Relaxed structures: Ti3SnSe8

One point defect at a time was put into a sheet of Ti3SnSe8: Sn-on-Se antisite (next to 1 Sn and 2 Ti); Se vacancy (next to 3 Ti). The perfect cell has 36 atoms. Its lattice was held, and the atoms relaxed.

A sheet of Ti3SnSe8, relaxed in PBEsol (VASP):
36
Lattice="10.7724 6.2194 0 -10.7724 6.2194 0 0 0 16.0981" pbc="T T F"
Se -1.696 1.094 6.489
Se 1.696 1.094 6.489
Se 0 4.032 6.489
Se -3.591 4.146 6.549
Se 3.591 4.146 6.549
Se -5.287 7.313 6.489
Se -1.894 7.313 6.489
Se 1.894 7.313 6.489
Se 5.287 7.313 6.489
Se -3.591 10.251 6.489
Se 3.591 10.251 6.489
Se 0 10.366 6.549
Ti 0 0 8.049
Ti -5.386 3.11 8.049
Ti -1.795 3.11 8.049
Ti 1.795 3.11 8.049
Ti 5.386 3.11 8.049
Sn -7.182 6.219 8.049
Ti -3.591 6.219 8.049
Sn 0 6.219 8.049
Ti 3.591 6.219 8.049
Sn 7.182 6.219 8.049
Ti -1.795 9.329 8.049
Ti 1.795 9.329 8.049
Se 0 2.073 9.549
Se -3.591 8.293 9.549
Se 3.591 8.293 9.549
Se -3.591 2.188 9.609
Se 3.591 2.188 9.609
Se -5.287 5.126 9.609
Se -1.894 5.126 9.609
Se 1.894 5.126 9.609
Se 5.287 5.126 9.609
Se 0 8.407 9.609
Se -1.696 11.345 9.609
Se 1.696 11.345 9.609

A neutral Sn-on-Se antisite (next to 1 Sn and 2 Ti) in a sheet of Ti3SnSe8, 36-atom cell, relaxed in PBEsol (VASP):
36
Lattice="10.7724 6.2194 0 -10.7724 6.2194 0 0 0 16.0981" pbc="T T F"
Sn -4.696 7.654 5.737
Se 1.698 1.152 6.434
Se 3.642 10.224 6.434
Se -1.723 1.082 6.458
Se -2.121 7.204 6.549
Se 1.871 7.296 6.458
Se -3.798 10.11 6.549
Se -0.07 10.325 6.468
Se -0.042 4.022 6.552
Se 3.621 4.053 6.639
Se -3.657 4.219 6.639
Se 5.258 7.281 6.552
Sn -6.847 6.413 7.683
Ti -10.715 6.195 7.984
Ti -1.762 9.348 8.026
Ti 1.803 9.391 7.984
Ti -1.761 2.985 8.06
Ti -5.402 3.118 8.101
Ti 1.795 3.092 8.101
Sn 0.035 6.178 8.103
Ti 3.5 6.312 8.06
Sn 7.163 6.27 8.103
Ti 5.243 3.3 8.419
Ti -3.497 6 8.419
Se -8.882 5.237 9.359
Se -3.685 8.238 9.545
Se -0.027 8.435 9.547
Se -1.685 11.308 9.547
Se -0.032 1.983 9.566
Se -3.615 2.179 9.646
Se 1.875 5.109 9.646
Se 3.497 8.31 9.566
Se 3.485 2.09 9.659
Se -5.425 5.083 9.659
Se -1.808 4.998 9.755
Se 5.22 5.264 9.755

A neutral Se vacancy (next to 3 Ti) in a sheet of Ti3SnSe8, 36-atom cell, relaxed in PBEsol (VASP):
35
Lattice="10.7724 6.2194 0 -10.7724 6.2194 0 0 0 16.0981" pbc="T T F"
Se -1.743 1.067 6.415
Se -3.591 4.146 6.44
Se -1.848 7.286 6.415
Se 3.591 10.305 6.415
Se 0 10.366 6.44
Se 1.657 1.167 6.565
Se 0.044 3.961 6.565
Se 1.978 7.311 6.565
Se 5.204 7.311 6.565
Se -5.248 7.387 6.565
Se -3.634 10.18 6.565
Ti -1.919 3.051 7.987
Ti -5.375 3.246 7.987
Ti -3.479 6.142 7.987
Sn -7.182 6.246 8.013
Sn 0.023 6.206 8.013
Sn 7.159 6.206 8.013
Ti -1.672 9.271 7.987
Ti 1.784 9.465 7.987
Ti -0.112 12.361 7.987
Ti 1.452 2.911 8.309
Ti 3.591 6.616 8.309
Ti -5.043 9.131 8.309
Se 3.591 2.26 9.478
Se 1.958 5.089 9.478
Se 5.224 5.089 9.478
Se -3.618 2.19 9.563
Se -5.271 5.148 9.563
Se -1.884 5.101 9.563
Se 0.027 8.41 9.563
Se -1.707 11.32 9.563
Se 1.68 11.367 9.563
Se -0.22 1.946 9.673
Se -3.371 8.166 9.673
Se 3.591 8.546 9.673
